SrScAu2Ga2 (P-3m1)

This crystal was derived from SrYAu2Ga2 (P-3m1) by replacing Y by Sc.

Method
PBEsol: plane-wave DFT, gave the structure
HSE06: hybrid DFT, relaxed for itself
MACE-MPA-0: machine-learned potential, relaxed for itself
r2SCAN: meta-GGA DFT, relaxed for itself

Computing times, on virtual CPUs of a shared Intel Xeon server
Method | k-points | One run
PBEsol | 9×9×5 | 47 s on 1 CPU
r2SCAN | 9×9×5 | 1.7 min on 1 CPU
HSE06 | 7×7×4 | 2.2 min on 16 CPUs
MACE-MPA-0 | n/a | 1.1 s on 1 CPU
One run is the wall time to compute the 6-atom cell from scratch, at fixed geometry with those k-points, plus any analysis of its bands, orbitals and charges, which differs between methods.

HSE06 tends to make a metal's bands too wide and its moments too large, so a GGA is often nearer to measurement. The density of states is a broadened average over interpolated bands, and can be 20% or more from the value at the Fermi level itself.

Properties
Property | PBEsol | HSE06 | MACE-MPA-0 | r2SCAN
Formation energy (eV/atom) | −0.769 | −0.781 | −0.726 | −0.817
Volume per atom (Å³) | 21.07 | 21.85 | 22.18 | 21.61
Bulk modulus (GPa) | n/a | n/a | 61 | n/a
Density of states at E_F (states/eV per atom) | 0.47 | 0.35 | n/a | 0.43
Highest phonon at Γ (cm⁻¹) | 220 | n/a | 182 | 219

It has no band gap in PBEsol. It has none in HSE06 either.

Stability
At 0 K, PBEsol finds no imaginary vibration at the zone centre.

Structure
The crystal is trigonal (P-3m1). Its primitive cell in JSON:
{"lattice_angstrom": [[4.477, 0.0, 0.0], [-2.2385, 3.8772, 0.0], [0.0, 0.0, 7.2844]], "species": ["Ga", "Ga", "Sr", "Sc", "Au", "Au"], "fractional": [[0.3333, 0.6667, 0.6954], [0.6667, 0.3333, 0.3046], [0.0, 0.0, 0.0], [0.0, 0.0, 0.5], [0.3333, 0.6667, 0.3071], [0.6667, 0.3333, 0.6929]]}